Computed properties of Sb3AlPAs3 (Pm)

This crystal was derived from In3AlPAs3 (Pm; itself made from In4PAs3 by substitution) by replacing In by Sb.

How was it computed?
PBEsol: plane-wave DFT (VASP), gave the structure
PET-OMAD-S: machine-learned potential, relaxed for itself

Computing times, on virtual CPUs of a shared server
Method | k-points | One run
PBEsol (VASP) | 6×8×4 | 2.1 min on 1 CPU
SCAN (VASP) | 6×8×4 | 3.5 min on 2 CPUs
HSE06 (VASP) | 3×5×2 | 3.7 min on 2 CPUs
PET-OMAD-S | n/a | under 1 s on 1 CPU
One run is the wall time to compute the 8-atom cell from scratch, at fixed geometry with those k-points, plus any analysis of its bands, orbitals and charges, which differs between methods.

The cell's proportions changed by 89% as it relaxed. The density of states is a broadened average over interpolated bands, and can be 20% or more from the value at the Fermi level itself. The formation energy's elemental references include orthorhombic P.

Where are the atoms?
The crystal is monoclinic (Pm). Its primitive cell in extended XYZ format, in Å:
8
Lattice="4.1457 0 0.0661 0 3.9936 0 0.1219 0 11.1175" pbc="T T T"
Al 0.378 0 8.244
P 0.766 0 5.782
As 2.958 1.997 8.403
As 0.756 0 10.964
As 2.728 1.997 2.855
Sb 2.567 1.997 11.085
Sb 0.423 0 2.781
Sb 2.47 1.997 5.672

What is known of its stability?
At 0 K, PBEsol finds no imaginary vibration at the zone centre, though PET-OMAD-S finds it unstable, with imaginary vibration in a supercell of 32 atoms (down to 28i cm⁻¹).

What does the calculation predict?
Property | PBEsol | PET-OMAD-S
Formation energy (eV/atom) | −0.004 | −0.007
Volume per atom (Å³) | 23.00 | 23.03
Bulk modulus (GPa) | n/a | 49
Density of states at E_F (states/eV per atom) | 0.20 | n/a
Highest phonon at Γ (cm⁻¹) | 281 | 270

It has no band gap in PBEsol. Local-orbital PBE in the program CP2K disagrees on the volume per atom, giving 25.25 Å³.